Relaxed structures: In3Ga5Se8

One point defect at a time was put into In3Ga5Se8: Ga vacancy (site 3 of 5); Se vacancy (site 8 of 8). The perfect cell has 64 atoms. Its lattice was held, and the atoms relaxed.

In3Ga5Se8 (P3m1), relaxed in r2SCAN+D3(BJ)-ATM:
{"group": "P3m1", "cell": {"a": 3.852, "c": 33.05}, "sites": [["Ga", "1a", 0, 0, 0.0382], ["Ga", "1a", 0, 0, 0.4588], ["Ga", "1b", "1/3", "2/3", 0.2917], ["Ga", "1c", "2/3", "1/3", 0.7122], ["Ga", "1c", "2/3", "1/3", 0.7859], ["In", "1a", 0, 0, 0.5378], ["In", "1a", 0, 0, 0.9591], ["In", "1b", "1/3", "2/3", 0.2126], ["Se", "1a", 0, 0, 0.1715], ["Se", "1a", 0, 0, 0.3255], ["Se", "1a", 0, 0, 0.6785], ["Se", "1a", 0, 0, 0.8194], ["Se", "1b", "1/3", "2/3", 0.072], ["Se", "1b", "1/3", "2/3", 0.9181], ["Se", "1c", "2/3", "1/3", 0.4249], ["Se", "1c", "2/3", "1/3", 0.5788]]}

A neutral Ga vacancy (site 3 of 5) in In3Ga5Se8 (P3m1), 64-atom cell, spin-polarized, relaxed in r2SCAN+D3(BJ):
{"group": "P3m1", "cell": {"a": 7.695, "c": 32.862}, "sites": [["Ga", "1b", "1/3", "2/3", 0.0426], ["Ga", "1b", "1/3", "2/3", 0.4531], ["Ga", "1c", "2/3", "1/3", 0.7109], ["Ga", "1c", "2/3", "1/3", 0.7852], ["Ga", "3d", 0.0018, 0.5009, 0.2921], ["Ga", "3d", 0.1667, 0.3333, 0.7109], ["Ga", "3d", 0.1667, 0.3333, 0.7852], ["Ga", "3d", 0.3327, 0.1663, 0.0421], ["Ga", "3d", 0.3342, 0.1671, 0.453], ["In", "1a", 0, 0, 0.2477], ["In", "1b", "1/3", "2/3", 0.5327], ["In", "1b", "1/3", "2/3", 0.9629], ["In", "3d", 0.0102, 0.5051, 0.2126], ["In", "3d", 0.3331, 0.1665, 0.9625], ["In", "3d", 0.3341, 0.167, 0.5327], ["Se", "1a", 0, 0, 0.0765], ["Se", "1a", 0, 0, 0.9209], ["Se", "1b", "1/3", "2/3", 0.1681], ["Se", "1b", "1/3", "2/3", 0.3266], ["Se", "1b", "1/3", "2/3", 0.677], ["Se", "1b", "1/3", "2/3", 0.8191], ["Se", "1c", "2/3", "1/3", 0.4184], ["Se", "1c", "2/3", "1/3", 0.5744], ["Se", "3d", 0.0005, 0.5002, 0.9211], ["Se", "3d", 0.1665, 0.3331, 0.4191], ["Se", "3d", 0.1666, 0.3331, 0.5741], ["Se", "3d", 0.2923, 0.1461, 0.1853], ["Se", "3d", 0.3074, 0.1537, 0.3138], ["Se", "3d", 0.3333, 0.1667, 0.677], ["Se", "3d", 0.3333, 0.1667, 0.819], ["Se", "3d", 0.5006, 0.0012, 0.0763]]}

A neutral Ga vacancy (site 3 of 5) in In3Ga5Se8 (P3m1), 64-atom cell, spin-polarized, relaxed in rVV10:
{"group": "P3m1", "cell": {"a": 7.887, "c": 32.691}, "sites": [["Ga", "1b", "1/3", "2/3", 0.043], ["Ga", "1b", "1/3", "2/3", 0.4525], ["Ga", "1c", "2/3", "1/3", 0.7103], ["Ga", "1c", "2/3", "1/3", 0.7865], ["Ga", "3d", 0.1667, 0.3333, 0.7103], ["Ga", "3d", 0.1667, 0.3333, 0.7865], ["Ga", "3d", 0.3328, 0.1664, 0.0426], ["Ga", "3d", 0.3343, 0.1672, 0.4523], ["Ga", "3d", 0.5008, 0.0017, 0.293], ["In", "1a", 0, 0, 0.2476], ["In", "1b", "1/3", "2/3", 0.5341], ["In", "1b", "1/3", "2/3", 0.9612], ["In", "3d", 0.0058, 0.5029, 0.2112], ["In", "3d", 0.333, 0.1665, 0.9609], ["In", "3d", 0.334, 0.167, 0.534], ["Se", "1a", 0, 0, 0.078], ["Se", "1a", 0, 0, 0.9185], ["Se", "1b", "1/3", "2/3", 0.1672], ["Se", "1b", "1/3", "2/3", 0.3274], ["Se", "1b", "1/3", "2/3", 0.6754], ["Se", "1b", "1/3", "2/3", 0.8213], ["Se", "1c", "2/3", "1/3", 0.4166], ["Se", "1c", "2/3", "1/3", 0.5765], ["Se", "3d", 0.0004, 0.5002, 0.9187], ["Se", "3d", 0.1665, 0.333, 0.5762], ["Se", "3d", 0.1666, 0.3331, 0.4175], ["Se", "3d", 0.2923, 0.1461, 0.1826], ["Se", "3d", 0.3084, 0.1542, 0.3164], ["Se", "3d", 0.3333, 0.1667, 0.6754], ["Se", "3d", 0.3333, 0.1667, 0.8213], ["Se", "3d", 0.5006, 0.0013, 0.0777]]}

A neutral Se vacancy (site 8 of 8) in In3Ga5Se8 (P3m1), 64-atom cell, relaxed in r2SCAN+D3(BJ):
{"group": "P3m1", "cell": {"a": 7.695, "c": 32.862}, "sites": [["Ga", "1a", 0, 0, 0.7111], ["Ga", "1a", 0, 0, 0.7851], ["Ga", "1b", "1/3", "2/3", 0.2921], ["Ga", "1c", "2/3", "1/3", 0.038], ["Ga", "1c", "2/3", "1/3", 0.4602], ["Ga", "3d", 0.0005, 0.5003, 0.7846], ["Ga", "3d", 0.1637, 0.3275, 0.4604], ["Ga", "3d", 0.1666, 0.3333, 0.038], ["Ga", "3d", 0.3333, 0.1667, 0.2923], ["Ga", "3d", 0.5, 0.0001, 0.7104], ["In", "1b", "1/3", "2/3", 0.2126], ["In", "1c", "2/3", "1/3", 0.5394], ["In", "1c", "2/3", "1/3", 0.9585], ["In", "3d", 0.1475, 0.295, 0.5408], ["In", "3d", 0.1666, 0.3333, 0.9585], ["In", "3d", 0.3333, 0.1666, 0.2128], ["Se", "1a", 0, 0, 0.4238], ["Se", "1b", "1/3", "2/3", 0.072], ["Se", "1b", "1/3", "2/3", 0.9171], ["Se", "1c", "2/3", "1/3", 0.1714], ["Se", "1c", "2/3", "1/3", 0.3263], ["Se", "1c", "2/3", "1/3", 0.6768], ["Se", "1c", "2/3", "1/3", 0.8182], ["Se", "3d", 0.0008, 0.5004, 0.4269], ["Se", "3d", 0.0041, 0.502, 0.5792], ["Se", "3d", 0.1659, 0.3319, 0.6767], ["Se", "3d", 0.1666, 0.3331, 0.1713], ["Se", "3d", 0.1669, 0.3338, 0.3263], ["Se", "3d", 0.1669, 0.3338, 0.8186], ["Se", "3d", 0.3333, 0.1667, 0.9171], ["Se", "3d", 0.3334, 0.1667, 0.072]]}

A neutral Se vacancy (site 8 of 8) in In3Ga5Se8 (P3m1), 64-atom cell, relaxed in rVV10:
{"group": "P3m1", "cell": {"a": 7.887, "c": 32.691}, "sites": [["Ga", "1a", 0, 0, 0.7104], ["Ga", "1a", 0, 0, 0.7863], ["Ga", "1b", "1/3", "2/3", 0.2931], ["Ga", "1c", "2/3", "1/3", 0.0387], ["Ga", "1c", "2/3", "1/3", 0.4595], ["Ga", "3d", 0.0007, 0.5003, 0.7858], ["Ga", "3d", 0.1638, 0.3276, 0.459], ["Ga", "3d", 0.1666, 0.3333, 0.0387], ["Ga", "3d", 0.3334, 0.1667, 0.2934], ["Ga", "3d", 0.5, 0.0001, 0.7097], ["In", "1b", "1/3", "2/3", 0.2117], ["In", "1c", "2/3", "1/3", 0.5407], ["In", "1c", "2/3", "1/3", 0.9572], ["In", "3d", 0.1473, 0.2945, 0.5416], ["In", "3d", 0.1666, 0.3332, 0.9572], ["In", "3d", 0.3332, 0.1666, 0.2119], ["Se", "1a", 0, 0, 0.4215], ["Se", "1b", "1/3", "2/3", 0.0737], ["Se", "1b", "1/3", "2/3", 0.9151], ["Se", "1c", "2/3", "1/3", 0.1698], ["Se", "1c", "2/3", "1/3", 0.3285], ["Se", "1c", "2/3", "1/3", 0.6753], ["Se", "1c", "2/3", "1/3", 0.8203], ["Se", "3d", 0.0002, 0.5001, 0.4248], ["Se", "3d", 0.0046, 0.5023, 0.5809], ["Se", "3d", 0.1658, 0.3316, 0.675], ["Se", "3d", 0.1665, 0.333, 0.1697], ["Se", "3d", 0.1669, 0.3338, 0.8208], ["Se", "3d", 0.167, 0.334, 0.3283], ["Se", "3d", 0.3334, 0.1667, 0.915], ["Se", "3d", 0.3334, 0.1667, 0.0737]]}

A neutral Se vacancy (site 8 of 8) in In3Ga5Se8 (P3m1), 64-atom cell, relaxed in r2SCAN+D3(BJ)-ATM:
{"group": "P3m1", "cell": {"a": 7.704, "c": 33.05}, "sites": [["Ga", "1a", 0, 0, 0.7112], ["Ga", "1a", 0, 0, 0.7849], ["Ga", "1b", "1/3", "2/3", 0.2918], ["Ga", "1c", "2/3", "1/3", 0.0378], ["Ga", "1c", "2/3", "1/3", 0.4605], ["Ga", "3d", 0.0005, 0.5002, 0.7844], ["Ga", "3d", 0.1638, 0.3276, 0.4605], ["Ga", "3d", 0.1667, 0.3333, 0.0378], ["Ga", "3d", 0.3333, 0.1667, 0.292], ["Ga", "3d", 0.5001, 0.0001, 0.7106], ["In", "1b", "1/3", "2/3", 0.2127], ["In", "1c", "2/3", "1/3", 0.5392], ["In", "1c", "2/3", "1/3", 0.9587], ["In", "3d", 0.1477, 0.2955, 0.5405], ["In", "3d", 0.1666, 0.3333, 0.9587], ["In", "3d", 0.3333, 0.1666, 0.2129], ["Se", "1a", 0, 0, 0.4242], ["Se", "1b", "1/3", "2/3", 0.0716], ["Se", "1b", "1/3", "2/3", 0.9176], ["Se", "1c", "2/3", "1/3", 0.1718], ["Se", "1c", "2/3", "1/3", 0.3258], ["Se", "1c", "2/3", "1/3", 0.6771], ["Se", "1c", "2/3", "1/3", 0.8178], ["Se", "3d", 0.0007, 0.5004, 0.4273], ["Se", "3d", 0.0041, 0.502, 0.5788], ["Se", "3d", 0.166, 0.332, 0.6771], ["Se", "3d", 0.1666, 0.3331, 0.1717], ["Se", "3d", 0.1669, 0.3337, 0.3258], ["Se", "3d", 0.1669, 0.3338, 0.8182], ["Se", "3d", 0.3333, 0.1667, 0.9176], ["Se", "3d", 0.3334, 0.1667, 0.0716]]}
